Relaxed structures: Sc2Fe17C3

A uniaxial stress strained Sc2Fe17C3 along [0001]. Positive strain is tensile. Indices refer to the conventional cell of the ordered crystal (R-3m). The atoms and the rest of the lattice relaxed, so that the only stress is the imposed one.

Sc2Fe17C3 (R-3m), -1.2% uniaxial strain along [0001], spin-polarized, relaxed in PBEsol (VASP):
{"group": "R-3m", "cell": {"a": 8.314, "c": 12.134}, "sites": [["C", "9e", 0, 0.5, 0], ["Fe", "6c", 0, 0, 0.0979], ["Fe", "9d", 0, 0.5, 0.5], ["Fe", "18f", 0, 0.2811, 0], ["Fe", "18h", 0.0016, 0.5008, 0.1533], ["Sc", "6c", 0, 0, 0.3401]]}

Sc2Fe17C3 (R-3m), +1.2% uniaxial strain along [0001], spin-polarized, relaxed in PBEsol (VASP):
{"group": "R-3m", "cell": {"a": 8.274, "c": 12.428}, "sites": [["C", "9e", 0, 0.5, 0], ["Fe", "6c", 0, 0, 0.0974], ["Fe", "9d", 0, 0.5, 0.5], ["Fe", "18f", 0, 0.2805, 0], ["Fe", "18h", 0.001, 0.5005, 0.1518], ["Sc", "6c", 0, 0, 0.337]]}

Sc2Fe17C3 (R-3m), +2.4% uniaxial strain along [0001], spin-polarized, relaxed in PBEsol (VASP):
{"group": "R-3m", "cell": {"a": 8.254, "c": 12.576}, "sites": [["C", "9e", 0, 0.5, 0], ["Fe", "6c", 0, 0, 0.0972], ["Fe", "9d", 0, 0.5, 0.5], ["Fe", "18f", 0, 0.2802, 0], ["Fe", "18h", 0.0007, 0.5003, 0.1511], ["Sc", "6c", 0, 0, 0.3356]]}

Sc2Fe17C3 (R-3m), +2.4% uniaxial strain along [0001], other dimensions held, spin-polarized, relaxed in PBEsol (VASP):
{"group": "R-3m", "cell": {"a": 8.293, "c": 12.576}, "sites": [["C", "9e", 0, 0.5, 0], ["Fe", "6c", 0, 0, 0.097], ["Fe", "9d", 0, 0.5, 0.5], ["Fe", "18f", 0, 0.2806, 0], ["Fe", "18h", 0.0001, 0.5, 0.8488], ["Sc", "6c", 0, 0, 0.3356]]}
